Relaxed structures: AuAg2In

Films of AuAg2In with (100) faces were cut to different thicknesses. Each has the bulk's composition, and bare surfaces. The in-plane lattice was held at the bulk's, and all atoms relaxed.

AuAg2In (I-4m2), relaxed in PBEsol:
{"group": "I-4m2", "cell": {"a": 4.18, "c": 8.132}, "sites": [["Ag", "2a", 0, 0, 0], ["Ag", "2d", 0, 0.5, 0.75], ["Au", "2b", 0, 0, 0.5], ["In", "2c", 0, 0.5, 0.25]]}

The (100) surface of AuAg2In (I-4m2), 4.2 Å film, relaxed in r2SCAN:
8
Lattice="4.2592 0 0 0 8.0886 0 0 0 15.0846" pbc="T T F"
In 0 1.846 6.318
Ag 2.13 4.2 6.369
Ag 0 6.181 6.486
Au 2.13 7.995 6.803
Au 0 3.951 8.281
Ag 2.13 2.136 8.599
Ag 0 0.156 8.716
In 2.13 5.89 8.766

The (100) surface of AuAg2In (I-4m2), 4.2 Å film, relaxed in PBEsol:
8
Lattice="4.1801 0 0 0 8.1324 0 0 0 15.0846" pbc="T T F"
In 0 1.89 6.348
Ag 2.09 4.189 6.411
Ag 0 6.198 6.521
Au 2.09 8.054 6.768
Au 0 3.987 8.316
Ag 2.09 2.131 8.563
Ag 0 0.123 8.673
In 2.09 5.957 8.736

The (100) surface of AuAg2In (I-4m2), 6.3 Å film, relaxed in r2SCAN:
12
Lattice="4.2592 0 0 0 8.0886 0 0 0 17.1691" pbc="T T F"
In 0 1.976 6.253
Ag 2.13 4.048 6.476
Ag 0 6.104 6.573
Au 2.13 8.083 6.608
Ag 0 0.135 8.585
Ag 2.13 2.077 8.585
Au 0 3.946 8.585
In 2.13 5.998 8.585
Ag 0 6.104 10.596
Au 2.13 8.083 10.561
Ag 2.13 4.048 10.693
In 0 1.976 10.917

The (100) surface of AuAg2In (I-4m2), 6.3 Å film, relaxed in PBEsol:
12
Lattice="4.1801 0 0 0 8.1324 0 0 0 17.1691" pbc="T T F"
In 0 1.989 6.314
Ag 2.09 4.066 6.536
Ag 0 6.14 6.594
Au 2.09 8.127 6.627
Ag 0 0.112 8.585
Ag 2.09 2.075 8.585
Au 0 3.985 8.585
In 2.09 6.046 8.585
Au 2.09 8.127 10.542
Ag 2.09 4.066 10.633
Ag 0 6.14 10.575
In 0 1.989 10.855

The (100) surface of AuAg2In (I-4m2), 8.3 Å film, relaxed in r2SCAN:
16
Lattice="4.2592 0 0 0 8.0886 0 0 0 19.2537" pbc="T T F"
In 0 1.916 6.189
Ag 2.13 3.921 6.511
Ag 0 6.175 6.525
Au 2.13 0.118 6.599
Au 0 3.953 8.436
In 2.13 6.072 8.473
Ag 0 0.093 8.644
Ag 2.13 2.017 8.746
Ag 0 6.062 10.508
Ag 2.13 4.138 10.61
In 0 2.028 10.78
Au 2.13 7.997 10.818
Ag 2.13 2.13 12.728
Au 0 4.162 12.655
Ag 0 7.966 12.743
In 2.13 5.96 13.064

The (100) surface of AuAg2In (I-4m2), 8.3 Å film, relaxed in PBEsol:
16
Lattice="4.1801 0 0 0 8.1324 0 0 0 19.2537" pbc="T T F"
In 0 1.946 6.32
Au 2.09 0.077 6.643
Ag 2.09 3.988 6.567
Ag 0 6.188 6.571
Au 0 4.001 8.497
In 2.09 6.101 8.515
Ag 0 0.066 8.666
Ag 2.09 2.031 8.703
Ag 2.09 4.133 10.588
Ag 0 6.097 10.551
In 0 2.035 10.738
Au 2.09 8.067 10.757
Au 0 4.143 12.611
Ag 2.09 2.122 12.683
Ag 0 8.055 12.686
In 2.09 6.012 12.933
